Orthorhombic VWRhPd from first principles

This crystal was modelled from VWRhPt (Pmmm) by replacing Pt by Pd.

How was it computed?
Structure relaxed by PBEsol in our DFT code. Relaxed separately: the hybrid HSE06 (our DFT code) and the machine-learned potential MACE-MPA-0.

Computing times, on virtual CPUs of a shared AMD EPYC server
Method | k-points | One run
PBEsol (our DFT code) | 10×10×10 | 50 s on 1 CPU
r2SCAN (our DFT code) | 10×10×10 | 37 s on 1 CPU
mBEEF (VASP) | 10×10×10 | not given
HSE06 (our DFT code) | 8×8×8 | 45 s on 4 CPUs
HSE12 (our DFT code) | 8×8×8 | 71 s on 2 CPUs
MACE-MPA-0 | n/a | under 1 s on 1 CPU
One run is the wall time to compute the 4-atom cell from scratch, at fixed geometry with those k-points, plus any analysis of its bands, orbitals and charges, which differs between methods.

HSE06 tends to make a metal's bands too wide and its moments too large, so a GGA is often nearer to measurement. The density of states is a broadened average over interpolated bands, and can be 20% or more from the value at the Fermi level itself.

Where are the atoms?
data_VWRhPd
_symmetry_space_group_name_H-M 'Pmmm'
_symmetry_Int_Tables_number 47
_cell_length_a 3.747
_cell_length_b 3.823
_cell_length_c 3.904
_cell_angle_alpha 90
_cell_angle_beta 90
_cell_angle_gamma 90
loop_
_atom_site_label
_atom_site_fract_x
_atom_site_fract_y
_atom_site_fract_z
V1 0 0 0
Rh1 0 0.5 0.5
W1 0.5 0.5 0
Pd1 0.5 0 0.5

What is known of its stability?
At 0 K, PBEsol finds no imaginary vibration at the zone centre.

What does the calculation predict?
Formation energy (eV/atom): PBEsol gives −0.180, HSE06 gives −0.204, MACE-MPA-0 gives −0.153
Volume per atom (Å³): PBEsol gives 13.98, HSE06 gives 14.04, MACE-MPA-0 gives 14.53
Bulk modulus (GPa): PBEsol gives 274, HSE06 gives 277, MACE-MPA-0 gives 233
Density of states at E_F (states/eV per atom): PBEsol gives 0.60, HSE06 gives 0.46
Shear modulus (GPa): PBEsol gives 139, HSE06 gives 142, MACE-MPA-0 gives 105
Debye temperature from elasticity (K): PBEsol gives 448, HSE06 gives 453, MACE-MPA-0 gives 393

It has no band gap in PBEsol, and the states at the Fermi level are mainly V d and W d. It has none in HSE06 or HSE12 either.